Relaxed structures: Zr3Au2In

Superlattices of Zr3Au2In and Zr3Cu2In were built with (110) interfaces. Each has n planes of Au and then n of Cu, and n was varied. Indices refer to the conventional cell of the ordered crystal (P4/mmm). Each stands free: its atoms and lattice relaxed, so the two kinds of layer share one in-plane lattice. The two pure crystals are given unstrained, in the same structure.

Zr3Au2In (P4/mmm), relaxed in BEEF-vdW (VASP):
{"group": "P4/mmm", "cell": {"a": 3.164, "c": 12.505}, "sites": [["Au", "2h", 0.5, 0.5, 0.1618], ["In", "1d", 0.5, 0.5, 0.5], ["Zr", "1a", 0, 0, 0], ["Zr", "2g", 0, 0, 0.3224]]}

Zr3CuAuIn (P4/mmm), 1 + 1 superlattice, relaxed in PBEsol (GPAW):
{"group": "P4/mmm", "cell": {"a": 4.328, "c": 12.136}, "sites": [["Au", "2g", 0, 0, 0.1603], ["Cu", "2h", 0.5, 0.5, 0.1595], ["In", "1b", 0, 0, 0.5], ["In", "1d", 0.5, 0.5, 0.5], ["Zr", "2f", 0, 0.5, 0], ["Zr", "4i", 0, 0.5, 0.3167]]}

Zr3CuAuIn (P4/mmm), 1 + 1 superlattice, relaxed in BEEF-vdW (VASP):
{"group": "P4/mmm", "cell": {"a": 4.423, "c": 12.315}, "sites": [["Au", "2g", 0, 0, 0.1597], ["Cu", "2h", 0.5, 0.5, 0.1589], ["In", "1b", 0, 0, 0.5], ["In", "1d", 0.5, 0.5, 0.5], ["Zr", "2f", 0, 0.5, 0], ["Zr", "4i", 0, 0.5, 0.3172]]}

Zr3CuAuIn (Pmma), 2 + 2 superlattice, relaxed in PBEsol (GPAW):
{"group": "Pmma", "cell": {"a": 4.332, "b": 12.08, "c": 8.68}, "sites": [["Au", "4k", 0.25, 0.1595, 0.3718], ["Cu", "4k", 0.25, 0.1597, 0.8768], ["In", "2f", 0.25, 0.5, 0.3717], ["In", "2f", 0.25, 0.5, 0.878], ["Zr", "2e", 0.25, 0, 0.116], ["Zr", "2e", 0.25, 0, 0.6335], ["Zr", "4k", 0.25, 0.3116, 0.1215], ["Zr", "4k", 0.25, 0.3199, 0.6276]]}

Zr3CuAuIn (Pmma), 2 + 2 superlattice, relaxed in BEEF-vdW (VASP):
{"group": "Pmma", "cell": {"a": 4.431, "b": 12.245, "c": 8.873}, "sites": [["Au", "4k", 0.25, 0.1586, 0.3708], ["Cu", "4k", 0.25, 0.1593, 0.8785], ["In", "2f", 0.25, 0.5, 0.3723], ["In", "2f", 0.25, 0.5, 0.8774], ["Zr", "2e", 0.25, 0, 0.1161], ["Zr", "2e", 0.25, 0, 0.6338], ["Zr", "4k", 0.25, 0.3127, 0.1219], ["Zr", "4k", 0.25, 0.32, 0.6273]]}

Zr3Cu2In (P4/mmm), relaxed in PBEsol (GPAW):
{"group": "P4/mmm", "cell": {"a": 3.177, "c": 10.84}, "sites": [["Cu", "2h", 0.5, 0.5, 0.146], ["In", "1d", 0.5, 0.5, 0.5], ["Zr", "1a", 0, 0, 0], ["Zr", "2g", 0, 0, 0.3061]]}

Zr3Cu2In (P4/mmm), relaxed in BEEF-vdW (VASP):
{"group": "P4/mmm", "cell": {"a": 3.245, "c": 10.988}, "sites": [["Cu", "2h", 0.5, 0.5, 0.1457], ["In", "1d", 0.5, 0.5, 0.5], ["Zr", "1a", 0, 0, 0], ["Zr", "2g", 0, 0, 0.3057]]}
